RbKNa2Se2 (P4mm)

This crystal was built from RbKLi2Se2 (P4mm) by replacing Li by Na.

We optimised the atoms and lattice with plane-wave r2SCAN in our DFT code, keeping the symmetry. We then ran the hybrid HSE06 (VASP) on the result. For comparison we relaxed it with PBEsol (VASP) and TM (VASP).

Computing times, on virtual CPUs of a shared AMD EPYC server
Method | k-points | One run
r2SCAN (our DFT code) | 5×5×3 | 23 s on 1 CPU
PBEsol (VASP) | 5×5×3 | not given
TM (VASP) | 5×5×3 | not given
DD-r2SCANH (VASP) | 3×3×2 | not given
HSE06 (VASP) | 4×4×2 | not given
One run is the wall time to compute the 6-atom cell from scratch, at fixed geometry with those k-points, plus any analysis of its bands, orbitals and charges, which differs between methods. One run of DD-r2SCANH (VASP) leaves out the run for its permittivity. Semilocal runs correct the energies, forces and stresses of HSE06 (VASP) for a coarse k-mesh, and a single run's time leaves them out.

TM is Tao and Mo's meta-GGA, which comes from an expansion of the density matrix. TM typically makes a semiconductor's gap 1.0 eV too narrow. The HSE06 k-mesh is coarse, which can put its gap about 0.05 eV off.

{"space_group": "P4mm (No. 99)", "abc_angstrom": [4.811, 4.811, 7.784], "angles": [90, 90, 90], "sites": [["Na", "2c", 0, 0.5, 0.6538], ["K", "1b", 0.5, 0.5, 0.3039], ["Se", "1a", 0, 0, 0.4411], ["Se", "1b", 0.5, 0.5, 0.8677], ["Rb", "1a", 0, 0, 0.0043]]}

Band gap (eV): r2SCAN gives 2.60, HSE06 gives 2.93, PBEsol gives 1.95, TM gives 2.15
Formation energy (eV/atom): r2SCAN gives −1.301, PBEsol gives −1.082, TM gives −1.149
Volume per atom (Å³): r2SCAN gives 30.03, PBEsol gives 29.50, TM gives 29.18
Mean static permittivity: r2SCAN gives 8.1, PBEsol gives 9.0
Bulk modulus (GPa): PBEsol gives 21
Harmonic-mean electron mass (m_e): r2SCAN gives 0.268, HSE06 gives 0.259, PBEsol gives 0.235, TM gives 0.254
Mean electronic permittivity: r2SCAN gives 3.54, PBEsol gives 3.99
Shear modulus (GPa): PBEsol gives 11
Debye temperature from elasticity (K): PBEsol gives 206
Highest TO phonon at Γ (cm⁻¹): r2SCAN gives 205, PBEsol gives 202

In r2SCAN the gap is nearly direct; the valence edge is mainly Se p; the conduction edge is mainly K s, Se s and Rb s. The hybrid DD-r2SCANH in the program VASP disagrees on the band gap, giving 4.12 eV.

At 0 K, r2SCAN finds no imaginary vibration at the zone centre.